Relaxed structures: MnS2

Biaxial strain was applied to MnS2 in the (001) plane. Positive strain is tensile. The atoms and the rest of the lattice relaxed, so that the only stress is the imposed one.

MnS2 (Pnma), -0.8% biaxial strain in the (001) plane, spin-polarized, relaxed in PBEsol (Quantum ESPRESSO):
{"group": "Pnma", "cell": {"a": 11.356, "b": 3.236, "c": 5.06}, "sites": [["Mn", "4c", 0.1345, 0.75, 0.4713], ["S", "4c", 0.0479, 0.25, 0.7272], ["S", "4c", 0.2004, 0.25, 0.2025]]}

MnS2 (Pnma), +0.8% biaxial strain in the (001) plane, spin-polarized, relaxed in PBEsol (Quantum ESPRESSO):
{"group": "Pnma", "cell": {"a": 11.539, "b": 3.288, "c": 4.983}, "sites": [["Mn", "4c", 0.1339, 0.75, 0.0258], ["S", "4c", 0.0468, 0.25, 0.772], ["S", "4c", 0.2013, 0.25, 0.2927]]}

MnS2 (Pnma), +1.6% biaxial strain in the (001) plane, spin-polarized, relaxed in PBEsol (Quantum ESPRESSO):
{"group": "Pnma", "cell": {"a": 11.631, "b": 3.314, "c": 4.948}, "sites": [["Mn", "4c", 0.1336, 0.75, 0.4763], ["S", "4c", 0.0462, 0.25, 0.7285], ["S", "4c", 0.2018, 0.25, 0.2107]]}

MnS2 (Pnma), +1.6% biaxial strain in the (001) plane, other dimensions held, spin-polarized, relaxed in PBEsol (Quantum ESPRESSO):
{"group": "Pnma", "cell": {"a": 11.631, "b": 3.314, "c": 5.022}, "sites": [["Mn", "4c", 0.1339, 0.75, 0.4775], ["S", "4c", 0.0458, 0.25, 0.7252], ["S", "4c", 0.2023, 0.25, 0.2145]]}
